Relaxed structures: Sc2InAl2N5

One point defect at a time was put into Sc2InAl2N5: N vacancy (next to 3 Al and 3 Sc); In vacancy. The perfect cell has 40 atoms. Its lattice was held, and the atoms relaxed.

A neutral N vacancy (next to 3 Al and 3 Sc) in Sc2InAl2N5 (R-3m), 40-atom cell, relaxed in PBEsol (VASP):
{"group": "R3m", "cell": {"a": 6.154, "c": 37.744}, "sites": [["Al", "3a", 0, 0, 0.4013], ["Al", "3a", 0, 0, 0.5987], ["Al", "9b", 0.1669, 0.3338, 0.7347], ["Al", "9b", 0.1734, 0.3467, 0.9335], ["In", "3a", 0, 0, 0], ["In", "9b", 0.1674, 0.3349, 0.334], ["N", "3a", 0, 0, 0.0968], ["N", "3a", 0, 0, 0.2957], ["N", "3a", 0, 0, 0.5003], ["N", "3a", 0, 0, 0.7047], ["N", "9b", 0, 0.5, 0.0967], ["N", "9b", 0.0008, 0.5004, 0.5003], ["N", "9b", 0.1667, 0.3334, 0.0378], ["N", "9b", 0.1667, 0.3335, 0.2365], ["N", "9b", 0.1684, 0.3368, 0.6275], ["Sc", "3a", 0, 0, 0.2007], ["Sc", "3a", 0, 0, 0.7992], ["Sc", "9b", 0.0007, 0.5004, 0.7986], ["Sc", "9b", 0.0061, 0.503, 0.2003]]}

A neutral In vacancy in Sc2InAl2N5 (R-3m), 40-atom cell, spin-polarized, relaxed in PBEsol (VASP):
{"group": "R-3m", "cell": {"a": 6.154, "c": 37.744}, "sites": [["Al", "6c", 0, 0, 0.4012], ["Al", "18h", 0.0101, 0.505, 0.6013], ["In", "9e", 0, 0.5, 0], ["N", "3b", 0, 0, 0.5], ["N", "6c", 0, 0, 0.0971], ["N", "6c", 0, 0, 0.2943], ["N", "9d", 0, 0.5, 0.5], ["N", "18h", 0.0002, 0.5001, 0.0982], ["N", "18h", 0.0118, 0.5059, 0.2935], ["Sc", "6c", 0, 0, 0.2022], ["Sc", "18h", 0.0001, 0.5, 0.7985]]}
